Relaxed structures: MoReSe4

In a sheet of MoReSe4, every Mo atom was replaced by Ti, Zr or W. Each began in the structure of MoReSe4, and the atoms and the in-plane lattice relaxed within its symmetry.

A sheet of MoReSe4, relaxed in vdW-DF2 (SIESTA):
6
Lattice="6.0831 0 0 0 3.5092 0 0 0 16.4956" pbc="T T F"
Se 2.522 0 6.521
Se 5.572 1.755 6.627
Re 0.589 0 8.248
Mo 3.439 1.755 8.248
Se 5.572 1.755 9.868
Se 2.522 0 9.974

A sheet of TiReSe4, relaxed in PBE (Quantum ESPRESSO):
6
Lattice="5.8863 0 0 0 3.3422 0 0 0 16.5434" pbc="T T F"
Se 2.425 0 6.609
Se 5.417 1.671 6.663
Re 0.512 0 8.272
Ti 3.367 1.671 8.272
Se 2.425 0 9.935
Se 5.417 1.671 9.88

A sheet of TiReSe4, relaxed in vdW-DF2 (SIESTA):
6
Lattice="6.1477 0 0 0 3.4955 0 0 0 16.5434" pbc="T T F"
Se 2.542 0 6.583
Se 5.65 1.748 6.618
Re 0.528 0 8.272
Ti 3.518 1.748 8.272
Se 5.65 1.748 9.926
Se 2.542 0 9.961

A sheet of ZrReSe4, relaxed in PBE (Quantum ESPRESSO):
6
Lattice="6.0463 0 0 0 3.458 0 0 0 16.624" pbc="T T F"
Se 2.413 0 6.583
Se 5.644 1.729 6.695
Re 0.53 0 8.312
Zr 3.45 1.729 8.312
Se 5.644 1.729 9.929
Se 2.413 0 10.041

A sheet of ZrReSe4, relaxed in vdW-DF2 (SIESTA):
6
Lattice="6.2852 0 0 0 3.6098 0 0 0 16.624" pbc="T T F"
Se 2.534 0 6.554
Se 5.845 1.805 6.647
Re 0.545 0 8.312
Zr 3.585 1.805 8.312
Se 5.845 1.805 9.977
Se 2.534 0 10.07

A sheet of WReSe4, unstable to distortion according to a learned potential, relaxed in PBE (Quantum ESPRESSO):
6
Lattice="5.7922 0 0 0 3.2473 0 0 0 16.5819" pbc="T T F"
Se 2.411 0 6.489
Se 5.281 1.624 6.721
Re 0.672 0 8.291
W 3.192 1.624 8.291
Se 5.281 1.624 9.861
Se 2.411 0 10.093

A sheet of WReSe4, unstable to distortion according to a learned potential, relaxed in vdW-DF2 (SIESTA):
6
Lattice="6.0401 0 0 0 3.5169 0 0 0 16.5819" pbc="T T F"
Se 2.512 0 6.551
Se 5.527 1.758 6.67
Re 0.588 0 8.291
W 3.406 1.758 8.291
Se 5.527 1.758 9.912
Se 2.512 0 10.031

A sheet of ZrReSe4, held on the lattice of MoReSe4, relaxed in PBE (Quantum ESPRESSO):
6
Lattice="5.7839 0 0 0 3.2457 0 0 0 16.4956" pbc="T T F"
Se 2.325 0 6.426
Se 5.376 1.623 6.563
Re 0.503 0 8.248
Zr 3.316 1.623 8.248
Se 5.376 1.623 9.933
Se 2.325 0 10.07

A sheet of ZrReSe4, held on the lattice of MoReSe4, relaxed in vdW-DF2 (SIESTA):
6
Lattice="6.0834 0 0 0 3.5105 0 0 0 16.4956" pbc="T T F"
Se 2.464 0 6.448
Se 5.649 1.755 6.552
Re 0.526 0 8.248
Zr 3.463 1.755 8.248
Se 5.649 1.755 9.943
Se 2.464 0 10.048
